Trigonal Mn2CoAuSb2 from first principles

This crystal was derived from Mn2CoCuSb2 (R3m; itself made from CuMnSb by substitution) by replacing Cu by Au.

Structure relaxed by PBE in the program GPAW. Relaxed separately: the machine-learned potential PET-OMat-S.

Computing times, on virtual CPUs of a shared server
Method | k-points | One run
PBE (GPAW) | 10×10×10 | 8.1 min on 8 CPUs
SCAN (VASP) | 10×10×10 | not given
PET-OMat-S | n/a | under 1 s on 1 CPU
One run is the wall time to compute the 6-atom cell from scratch, at fixed geometry with those k-points, plus any analysis of its bands, orbitals and charges, which differs between methods.

The density of states is a broadened average over interpolated bands, and can be 20% or more from the value at the Fermi level itself. The formation energy's elemental references include antiferromagnetic fcc Mn. The spins were started parallel, and another order may lie lower.

The crystal is trigonal (R3m). Its primitive cell in POSCAR format:
Mn2CoAuSb2
1.0
-2.1454 -3.7159 0
2.1454 -3.7159 0
-2.1454 1.2386 7.1951
Mn Co Au Sb
2 1 1 2
Direct
0.256 0.488 0.232
0.7403 0.5193 0.779
0.6274 0.7453 0.1179
0.1227 0.7545 0.6318
0.9919 0.0163 0.0244
0.5117 0.9766 0.4649

Property | Method and value
Formation energy (eV/atom) | PBE gives −0.031, PET-OMat-S gives −0.067
Spin moment per atom (μB) | PBE gives 1.34
Volume per atom (Å³) | PBE gives 19.12, PET-OMat-S gives 19.23
Bulk modulus (GPa) | PET-OMat-S gives 95
Density of states at E_F (states/eV per atom) | PBE gives 0.32

It has no band gap in PBE, and the states at the Fermi level are mainly Co d and Mn d.

At 0 K, PET-OMat-S finds no imaginary vibration in a supercell of 24 atoms.